Relaxed structures: CsZn2BO3Cl2

In CsZn2BO3Cl2, one O atom in 12 was replaced by N or F. All runs used one cell of 36 atoms, in which the atoms and the lattice relaxed.

CsZn2BO3Cl2 (R32), relaxed in r2SCAN+D3(BJ):
{"group": "R32", "cell": {"a": 4.984, "c": 28.616}, "sites": [["B", "3b", 0, 0, 0.5], ["Cl", "6c", 0, 0, 0.2694], ["Cs", "3a", 0, 0, 0], ["O", "9e", 0, 0.2757, 0.5], ["Zn", "6c", 0, 0, 0.1907]]}

N substituting for O in CsZn2BO3Cl2 (R32), 1 in 12, spin-polarized, relaxed in r2SCAN:
36
Lattice="10.0099 0 0 5.005 -8.6149 0.0106 -5.005 2.8832 -9.5915" pbc="T T T"
Cs 5.049 -5.672 -9.225
Cl 5.167 0.049 -7.863
Cl 2.264 -4.303 -7.734
Cl 7.822 -4.285 -7.748
Cl 0.176 -0.076 -7.609
Zn 4.97 0.079 -5.607
Zn 2.389 -4.291 -5.478
Zn 7.545 -4.295 -5.503
Zn -0.052 -0.039 -5.367
O 6.717 -6.006 -5.027
O 4.277 -1.654 -4.956
O 4.252 -4.032 -4.927
B 4.958 -2.851 -4.931
O 6.336 -2.874 -4.904
O 6.782 0.248 -4.849
O -1.172 1.442 -4.796
B 2.388 1.442 -4.796
N 3.841 1.442 -4.796
B 7.461 1.442 -4.796
O 11.787 -5.98 -4.732
O 1.331 -2.858 -4.677
O 9.257 -1.699 -4.654
O 9.282 -4.077 -4.625
B 9.963 -2.881 -4.65
O 1.712 0.274 -4.554
Zn 4.953 -5.693 -4.214
Zn 2.54 -1.436 -4.078
Zn 7.394 -1.441 -4.103
Zn 9.975 -5.811 -3.974
Cl 5.181 -5.656 -1.972
Cl 2.817 -1.447 -1.832
Cl 7.269 -1.428 -1.847
Cl 10.172 -5.781 -1.718
Cs 0.044 -0.06 -0.356
Cs 2.719 -4.307 0.005
Cs 7.615 -4.307 0.005

N substituting for O in CsZn2BO3Cl2 (R32), 1 in 12, spin-polarized, relaxed in PBEsol:
36
Lattice="10.0102 0 0 5.0051 -8.6214 -0.0012 -5.0051 2.8725 -9.4312" pbc="T T T"
Cs 5.047 -5.681 -9.244
Cl 7.71 -4.293 -7.673
Cl 5.155 -0.042 -7.742
Cl 2.373 -4.316 -7.645
Cl 0.158 -0.012 -7.563
Zn 4.958 0.067 -5.498
Zn 2.42 -4.308 -5.396
Zn 7.525 -4.301 -5.431
Zn -0.047 -0.029 -5.329
O 6.723 -6.008 -4.917
O 4.26 -4.046 -4.784
B 4.966 -2.86 -4.803
O 6.346 -2.879 -4.791
O 4.279 -1.662 -4.827
O 6.782 0.24 -4.764
O 11.787 -5.989 -4.668
O -1.166 1.436 -4.716
B 2.401 1.436 -4.716
N 3.851 1.436 -4.716
B 7.464 1.436 -4.716
O 9.284 -4.087 -4.605
O 1.341 -2.87 -4.641
B 9.971 -2.889 -4.629
O 9.265 -1.703 -4.648
O 1.718 0.259 -4.515
Zn 4.958 -5.72 -4.103
Zn 2.52 -1.448 -4.002
Zn 7.425 -1.441 -4.036
Zn 9.963 -5.816 -3.934
Cl 5.163 -5.737 -1.869
Cl 2.705 -1.455 -1.759
Cl 7.378 -1.433 -1.788
Cl 10.16 -5.707 -1.69
Cs 0.042 -0.068 -0.188
Cs 2.709 -4.311 -0.001
Cs 7.597 -4.311 -0.001

N substituting for O in CsZn2BO3Cl2 (R32), 1 in 12, spin-polarized, relaxed in r2SCAN+D3(BJ):
36
Lattice="9.9558 0 0 4.9779 -8.5725 0.0129 -4.9779 2.872 -9.2722" pbc="T T T"
Cs 5.016 -5.69 -8.497
Cl 5.205 0.286 -7.719
Cl 2.037 -4.283 -7.583
Cl 7.982 -4.293 -7.548
Cl 0.238 -0.286 -7.32
Zn 4.941 0.117 -5.49
Zn 2.303 -4.251 -5.357
Zn 7.543 -4.281 -5.345
Zn -0.067 -0.079 -5.119
O 6.659 -5.991 -4.96
O 4.214 -4.014 -4.961
B 4.917 -2.831 -4.906
O 4.231 -1.638 -4.928
O 6.292 -2.855 -4.83
O 6.736 0.243 -4.694
O 11.714 -5.943 -4.566
O -1.169 1.436 -4.636
B 2.354 1.436 -4.636
N 3.8 1.436 -4.636
B 7.409 1.436 -4.636
B 9.894 -2.869 -4.354
O 1.314 -2.845 -4.43
O 9.209 -4.063 -4.331
O 9.192 -1.687 -4.299
O 1.681 0.29 -4.3
Zn 4.911 -5.621 -4.141
Zn 2.565 -1.42 -3.915
Zn 7.281 -1.45 -3.902
Zn 9.919 -5.818 -3.77
Cl 5.216 -5.415 -1.939
Cl 3.004 -1.408 -1.711
Cl 7.015 -1.417 -1.676
Cl 10.182 -5.986 -1.54
Cs 0.038 -0.011 -0.762
Cs 2.699 -4.286 0.006
Cs 7.711 -4.286 0.006

N substituting for O in CsZn2BO3Cl2 (R32), 1 in 12, spin-polarized, relaxed in HSE06:
36
Lattice="10.038 0 0 5.019 -8.643 0.0043 -5.019 2.8855 -9.7259" pbc="T T T"
Cs 5.058 -5.722 -9.56
Cl 7.694 -4.298 -7.854
Cl 5.129 -0.012 -7.935
Cl 2.411 -4.326 -7.832
Cl 0.12 -0.022 -7.762
Zn 5.002 0.049 -5.66
Zn 2.441 -4.315 -5.554
Zn 7.548 -4.307 -5.579
Zn -0.043 -0.026 -5.493
O 6.754 -6.024 -5.038
O 4.283 -4.046 -4.917
B 4.986 -2.866 -4.931
O 6.362 -2.885 -4.916
O 4.308 -1.671 -4.95
O 6.82 0.25 -4.907
O -1.165 1.443 -4.863
B 2.406 1.443 -4.863
N 3.866 1.443 -4.863
B 7.499 1.443 -4.863
O 11.839 -6.008 -4.815
O 9.327 -4.087 -4.772
O 1.343 -2.872 -4.805
B 10.005 -2.892 -4.791
O 9.302 -1.712 -4.804
O 1.735 0.267 -4.683
Zn 4.976 -5.732 -4.228
Zn 7.46 -1.443 -4.168
Zn 10.021 -5.806 -4.062
Zn 2.529 -1.45 -4.143
Cl 5.139 -5.735 -1.96
Cl 2.675 -1.46 -1.868
Cl 7.43 -1.432 -1.89
Cl 10.148 -5.746 -1.787
Cs 0.039 -0.036 -0.162
Cs 2.668 -4.321 0.002
Cs 7.589 -4.321 0.002

F substituting for O in CsZn2BO3Cl2 (R32), 1 in 12, relaxed in r2SCAN:
36
Lattice="10.1043 0 0 5.0521 -8.6814 0.0709 -5.0521 2.9713 -9.7097" pbc="T T T"
Cs 0.025 2.87 -9.568
Cl 5.019 0.239 -7.872
Cl 2.516 -4.264 -7.82
Cl -0.006 -0.06 -7.785
Cl 7.64 -4.273 -7.743
Zn 5.242 -0.1 -5.67
Zn 2.531 -4.286 -5.562
Zn 7.597 -4.269 -5.473
Zn -0.059 -0.012 -5.523
O 4.345 -4.022 -4.857
B 5.046 -2.841 -4.861
O 4.35 -1.644 -4.92
B -2.493 1.486 -4.855
O -1.12 1.486 -4.855
B 2.354 1.486 -4.855
F 3.782 1.486 -4.855
O 1.875 -5.996 -4.813
O 6.835 -5.988 -4.817
O 1.372 -2.877 -4.814
B 10.098 -2.869 -4.778
O 6.424 -2.834 -4.825
O 9.397 -1.688 -4.782
O 1.783 0.278 -4.822
O 6.927 0.286 -4.826
O 9.402 -4.067 -4.719
Zn 2.545 -1.442 -4.166
Zn 4.993 -5.698 -4.116
Zn 7.583 -1.424 -4.077
Zn 10.294 -5.61 -3.969
Cl 5.046 -5.65 -1.854
Cl 2.588 -1.437 -1.896
Cl 10.071 -5.949 -1.767
Cl 7.568 -1.446 -1.819
Cs 5.077 -8.58 -0.071
Cs 7.591 -4.341 0.035
Cs 12.591 -4.341 0.035

F substituting for O in CsZn2BO3Cl2 (R32), 1 in 12, relaxed in PBEsol:
36
Lattice="10.1153 0 0 5.0577 -8.6872 0.0626 -5.0577 2.9656 -9.5068" pbc="T T T"
Cs 0.032 2.891 -9.405
Cl 5.027 0.179 -7.764
Cl 2.54 -4.273 -7.71
Cl -0.008 -0.021 -7.681
Cl 7.641 -4.287 -7.632
Zn 5.251 -0.115 -5.566
Zn 2.539 -4.291 -5.462
Zn 7.6 -4.278 -5.374
Zn -0.062 -0.009 -5.429
O 4.353 -1.649 -4.807
B -2.499 1.483 -4.753
O -1.123 1.483 -4.753
B 2.352 1.483 -4.753
F 3.779 1.483 -4.753
O 1.873 -6.001 -4.725
O 6.832 -5.992 -4.72
O 4.347 -4.033 -4.741
O 1.376 -2.879 -4.726
B 10.109 -2.872 -4.695
B 5.052 -2.85 -4.749
O 6.434 -2.843 -4.718
O 9.404 -1.689 -4.703
O 1.775 0.271 -4.724
O 6.931 0.28 -4.719
O 9.411 -4.072 -4.637
Zn 2.542 -1.443 -4.07
Zn 4.995 -5.713 -4.015
Zn 7.596 -1.431 -3.982
Zn 10.309 -5.607 -3.878
Cl 5.049 -5.7 -1.763
Cl 2.583 -1.434 -1.812
Cl 10.085 -5.901 -1.681
Cl 7.598 -1.449 -1.734
Cs 5.09 -8.612 -0.039
Cs 7.576 -4.344 0.031
Cs 12.627 -4.344 0.031

F substituting for O in CsZn2BO3Cl2 (R32), 1 in 12, relaxed in r2SCAN+D3(BJ):
36
Lattice="10.0264 0 0 5.0132 -8.6632 0.0715 -5.0132 2.9684 -9.3835" pbc="T T T"
Cs 4.994 -5.797 -8.638
Cl 2.123 -4.27 -7.656
Cl 4.993 0.505 -7.723
Cl 7.868 -4.28 -7.57
Cl 0.012 -0.294 -7.474
Zn 5.212 -0.067 -5.583
Zn 2.427 -4.259 -5.431
Zn 7.614 -4.258 -5.331
Zn -0.052 -0.062 -5.242
O 4.322 -4.025 -4.955
B 5.011 -2.838 -4.886
O 4.31 -1.644 -4.931
O 6.384 -2.826 -4.792
O 6.802 -5.979 -4.743
O 6.869 0.285 -4.682
B -2.476 1.484 -4.692
O -1.103 1.484 -4.692
B 2.362 1.484 -4.692
F 3.789 1.484 -4.692
O 1.856 -5.98 -4.63
O 1.789 0.284 -4.569
O 1.371 -2.869 -4.52
O 9.323 -4.051 -4.381
B 10.025 -2.857 -4.426
O 9.335 -1.67 -4.357
Zn 4.961 -5.633 -4.07
Zn 2.601 -1.437 -3.981
Zn 7.441 -1.436 -3.881
Zn 10.226 -5.628 -3.729
Cl 5.026 -5.401 -1.838
Cl 2.855 -1.415 -1.742
Cl 7.137 -1.424 -1.656
Cl 10.006 -6.2 -1.589
Cs -0.02 0.102 -0.674
Cs 7.625 -4.332 0.036
Cs 12.445 -4.332 0.036

F substituting for O in CsZn2BO3Cl2 (R32), 1 in 12, relaxed in HSE06:
36
Lattice="10.1343 0 0 5.0671 -8.6934 0.0515 -5.0671 2.9527 -9.8224" pbc="T T T"
Cs 0.027 2.894 -9.734
Cl 5.06 0.131 -7.986
Cl 2.537 -4.293 -7.916
Cl 0 -0.017 -7.886
Cl 7.651 -4.306 -7.84
Zn 5.268 -0.131 -5.756
Zn 2.543 -4.302 -5.641
Zn 7.615 -4.29 -5.553
Zn -0.069 -0.015 -5.608
O 4.367 -1.664 -4.968
O 1.882 -6.017 -4.877
O 6.839 -6.011 -4.886
O 4.356 -4.037 -4.902
O 1.37 -2.888 -4.888
B 5.06 -2.86 -4.911
O 6.437 -2.853 -4.883
B 10.127 -2.881 -4.86
O 9.423 -1.704 -4.869
O 1.772 0.271 -4.885
O 6.949 0.276 -4.894
B -2.506 1.476 -4.911
O -1.135 1.476 -4.911
B 2.346 1.476 -4.911
F 3.761 1.476 -4.911
O 9.434 -4.077 -4.803
Zn 4.999 -5.726 -4.163
Zn 2.547 -1.45 -4.217
Zn 7.61 -1.439 -4.13
Zn 10.335 -5.609 -4.015
Cl 5.067 -5.724 -1.885
Cl 2.584 -1.435 -1.931
Cl 7.604 -1.448 -1.855
Cl 10.127 -5.871 -1.785
Cs 5.094 -8.635 -0.037
Cs 2.549 -4.347 0.026
Cs 7.588 -4.347 0.026
